Relaxed structures: Ru2HgSi

A uniaxial stress strained Ru2HgSi along [110]. Positive strain is tensile. Indices refer to the conventional cell of the ordered crystal (P4/mmm). The atoms and the rest of the lattice relaxed, so that the only stress is the imposed one.

Ru2HgSi (P4/mmm), -2.4% uniaxial strain along [110], relaxed in PBEsol (GPAW):
{"group": "Cmmm", "cell": {"a": 4.036, "b": 4.17, "c": 6.85}, "sites": [["Hg", "2d", 0, 0, 0.5], ["Ru", "4l", 0, 0.5, 0.2], ["Si", "2a", 0, 0, 0]]}

Ru2HgSi (P4/mmm), -1.2% uniaxial strain along [110], relaxed in PBEsol (GPAW):
{"group": "Cmmm", "cell": {"a": 4.086, "b": 4.153, "c": 6.814}, "sites": [["Hg", "2d", 0, 0, 0.5], ["Ru", "4l", 0, 0.5, 0.2002], ["Si", "2a", 0, 0, 0]]}

Ru2HgSi (P4/mmm), +1.2% uniaxial strain along [110], relaxed in PBEsol (GPAW):
{"group": "Cmmm", "cell": {"a": 4.119, "b": 4.185, "c": 6.753}, "sites": [["Hg", "2d", 0, 0, 0.5], ["Ru", "4l", 0, 0.5, 0.2008], ["Si", "2a", 0, 0, 0]]}

Ru2HgSi (P4/mmm), +2.4% uniaxial strain along [110], relaxed in PBEsol (GPAW):
{"group": "Cmmm", "cell": {"a": 4.102, "b": 4.235, "c": 6.728}, "sites": [["Hg", "2d", 0, 0, 0.5], ["Ru", "4l", 0, 0.5, 0.201], ["Si", "2a", 0, 0, 0]]}

Ru2HgSi (P4/mmm), +2.4% uniaxial strain along [110], other dimensions held, relaxed in PBEsol (GPAW):
{"group": "Cmmm", "cell": {"a": 4.136, "b": 4.235, "c": 6.781}, "sites": [["Hg", "2d", 0, 0, 0.5], ["Ru", "4l", 0, 0.5, 0.1997], ["Si", "2a", 0, 0, 0]]}
